Relaxed structures: CdHgZnS3

In CdHgZnS3, one Zn atom in 4 (site 2 of 2) was replaced by Ga, In or Au. All runs used one cell of 24 atoms, in which the atoms and the lattice relaxed.

CdHgZnS3 (Pmm2), relaxed in r2SCAN+D3(BJ)-ATM:
{"group": "Pmm2", "cell": {"a": 4.004, "b": 12.106, "c": 5.738}, "sites": [["Cd", "2g", 0, 0.3374, 0.9984], ["Hg", "2h", 0.5, 0.1636, 0.4958], ["S", "1b", 0, 0.5, 0.72], ["S", "1c", 0.5, 0, 0.2168], ["S", "2g", 0, 0.1583, 0.7715], ["S", "2h", 0.5, 0.344, 0.2657], ["Zn", "1a", 0, 0, 0.9988], ["Zn", "1d", 0.5, 0.5, 0.5017]]}

Ga substituting for Zn (site 2 of 2) in CdHgZnS3 (Pmm2), 1 in 4, relaxed in r2SCAN:
{"group": "Amm2", "cell": {"a": 12.216, "b": 8.038, "c": 11.65}, "sites": [["Cd", "4c", 0.3385, 0, 0.0007], ["Cd", "4c", 0.3394, 0, 0.5009], ["Ga", "2a", 0, 0, 0.001], ["Hg", "8f", 0.1686, 0.2436, 0.7528], ["S", "2b", 0.5, 0, 0.1404], ["S", "2b", 0.5, 0, 0.6407], ["S", "4c", 0.1552, 0, 0.1127], ["S", "4c", 0.1589, 0, 0.6106], ["S", "4d", 0, 0.2453, 0.8912], ["S", "8f", 0.3461, 0.2498, 0.3683], ["Zn", "2a", 0, 0, 0.5029], ["Zn", "4e", 0.5, 0.2497, 0.7493]]}

Ga substituting for Zn (site 2 of 2) in CdHgZnS3 (Pmm2), 1 in 4, relaxed in PBEsol:
{"group": "Amm2", "cell": {"a": 12.112, "b": 7.996, "c": 11.528}, "sites": [["Cd", "4c", 0.3388, 0, 0.0003], ["Cd", "4c", 0.3393, 0, 0.5007], ["Ga", "2a", 0, 0, 0.0009], ["Hg", "8f", 0.1682, 0.2442, 0.7524], ["S", "2b", 0.5, 0, 0.1402], ["S", "2b", 0.5, 0, 0.6404], ["S", "4c", 0.1567, 0, 0.1143], ["S", "4c", 0.1593, 0, 0.6116], ["S", "4d", 0, 0.2472, 0.8902], ["S", "8f", 0.3454, 0.2498, 0.3684], ["Zn", "2a", 0, 0, 0.5027], ["Zn", "4e", 0.5, 0.2498, 0.7491]]}

Ga substituting for Zn (site 2 of 2) in CdHgZnS3 (Pmm2), 1 in 4, relaxed in r2SCAN+D3(BJ)-ATM:
{"group": "Amm2", "cell": {"a": 12.171, "b": 8.0, "c": 11.609}, "sites": [["Cd", "4c", 0.3385, 0, 0.001], ["Cd", "4c", 0.3394, 0, 0.5011], ["Ga", "2a", 0, 0, 0.0007], ["Hg", "8f", 0.1687, 0.2437, 0.7529], ["S", "2b", 0.5, 0, 0.1405], ["S", "2b", 0.5, 0, 0.6407], ["S", "4c", 0.1552, 0, 0.1128], ["S", "4c", 0.1588, 0, 0.6104], ["S", "4d", 0, 0.2456, 0.8909], ["S", "8f", 0.3462, 0.2498, 0.3683], ["Zn", "2a", 0, 0, 0.5024], ["Zn", "4e", 0.5, 0.2497, 0.7493]]}

In substituting for Zn (site 2 of 2) in CdHgZnS3 (Pmm2), 1 in 4, relaxed in r2SCAN:
{"group": "Amm2", "cell": {"a": 12.316, "b": 8.123, "c": 11.664}, "sites": [["Cd", "4c", 0.3392, 0, 0.5019], ["Cd", "4c", 0.3437, 0, 0.0002], ["Hg", "8f", 0.1732, 0.242, 0.7524], ["In", "2a", 0, 0, 0.9984], ["S", "2b", 0.5, 0, 0.1435], ["S", "2b", 0.5, 0, 0.6416], ["S", "4c", 0.1586, 0, 0.6107], ["S", "4c", 0.1673, 0, 0.1178], ["S", "4d", 0, 0.2386, 0.3817], ["S", "8f", 0.3479, 0.2498, 0.3702], ["Zn", "2a", 0, 0, 0.5016], ["Zn", "4e", 0.5, 0.2492, 0.7501]]}

In substituting for Zn (site 2 of 2) in CdHgZnS3 (Pmm2), 1 in 4, relaxed in PBEsol:
{"group": "Amm2", "cell": {"a": 12.2, "b": 8.076, "c": 11.551}, "sites": [["Cd", "4c", 0.3393, 0, 0.5015], ["Cd", "4c", 0.3439, 0, 0.9997], ["Hg", "8f", 0.1726, 0.2429, 0.752], ["In", "2a", 0, 0, 0.9983], ["S", "2b", 0.5, 0, 0.1433], ["S", "2b", 0.5, 0, 0.6413], ["S", "4c", 0.1592, 0, 0.612], ["S", "4c", 0.1686, 0, 0.1191], ["S", "4d", 0, 0.2371, 0.381], ["S", "8f", 0.3471, 0.2497, 0.3702], ["Zn", "2a", 0, 0, 0.5021], ["Zn", "4e", 0.5, 0.2492, 0.7498]]}

In substituting for Zn (site 2 of 2) in CdHgZnS3 (Pmm2), 1 in 4, relaxed in r2SCAN+D3(BJ)-ATM:
{"group": "Amm2", "cell": {"a": 12.275, "b": 8.083, "c": 11.618}, "sites": [["Cd", "4c", 0.3393, 0, 0.5021], ["Cd", "4c", 0.3437, 0, 0.0004], ["Hg", "8f", 0.1733, 0.2418, 0.7526], ["In", "2a", 0, 0, 0.9984], ["S", "2b", 0.5, 0, 0.1436], ["S", "2b", 0.5, 0, 0.6416], ["S", "4c", 0.1585, 0, 0.6104], ["S", "4c", 0.1674, 0, 0.1178], ["S", "4d", 0, 0.2385, 0.3813], ["S", "8f", 0.348, 0.2498, 0.3701], ["Zn", "2a", 0, 0, 0.5013], ["Zn", "4e", 0.5, 0.2492, 0.7499]]}

Au substituting for Zn (site 2 of 2) in CdHgZnS3 (Pmm2), 1 in 4, spin-polarized, relaxed in r2SCAN:
{"group": "Amm2", "cell": {"a": 12.248, "b": 8.18, "c": 11.336}, "sites": [["Au", "2a", 0, 0, 0.9549], ["Cd", "4c", 0.3363, 0, 0.5057], ["Cd", "4c", 0.3388, 0, 0.002], ["Hg", "8f", 0.1679, 0.2382, 0.2503], ["S", "2b", 0.5, 0, 0.1428], ["S", "2b", 0.5, 0, 0.6448], ["S", "4c", 0.1582, 0, 0.1075], ["S", "4c", 0.1591, 0, 0.6239], ["S", "4d", 0, 0.2272, 0.3877], ["S", "8f", 0.3445, 0.248, 0.371], ["Zn", "2a", 0, 0, 0.5138], ["Zn", "4e", 0.5, 0.2487, 0.2523]]}

Au substituting for Zn (site 2 of 2) in CdHgZnS3 (Pmm2), 1 in 4, spin-polarized, relaxed in PBEsol:
{"group": "Amm2", "cell": {"a": 12.15, "b": 8.065, "c": 11.323}, "sites": [["Au", "2a", 0, 0, 0.9803], ["Cd", "4c", 0.3362, 0, 0.5044], ["Cd", "4c", 0.3409, 0, 0.0014], ["Hg", "8f", 0.1669, 0.2425, 0.2506], ["S", "2b", 0.5, 0, 0.143], ["S", "2b", 0.5, 0, 0.6427], ["S", "4c", 0.158, 0, 0.6199], ["S", "4c", 0.1625, 0, 0.1106], ["S", "4d", 0, 0.2349, 0.385], ["S", "8f", 0.3441, 0.2489, 0.3701], ["Zn", "2a", 0, 0, 0.5049], ["Zn", "4e", 0.5, 0.2497, 0.2518]]}

Au substituting for Zn (site 2 of 2) in CdHgZnS3 (Pmm2), 1 in 4, spin-polarized, relaxed in r2SCAN+D3(BJ)-ATM:
{"group": "Amm2", "cell": {"a": 12.206, "b": 8.158, "c": 11.277}, "sites": [["Au", "2a", 0, 0, 0.9529], ["Cd", "4c", 0.3363, 0, 0.506], ["Cd", "4c", 0.3387, 0, 0.0019], ["Hg", "8f", 0.1679, 0.2378, 0.2504], ["S", "2b", 0.5, 0, 0.1427], ["S", "2b", 0.5, 0, 0.6451], ["S", "4c", 0.1576, 0, 0.107], ["S", "4c", 0.1593, 0, 0.6244], ["S", "4d", 0, 0.2262, 0.3881], ["S", "8f", 0.3446, 0.2478, 0.371], ["Zn", "2a", 0, 0, 0.5149], ["Zn", "4e", 0.5, 0.2486, 0.252]]}
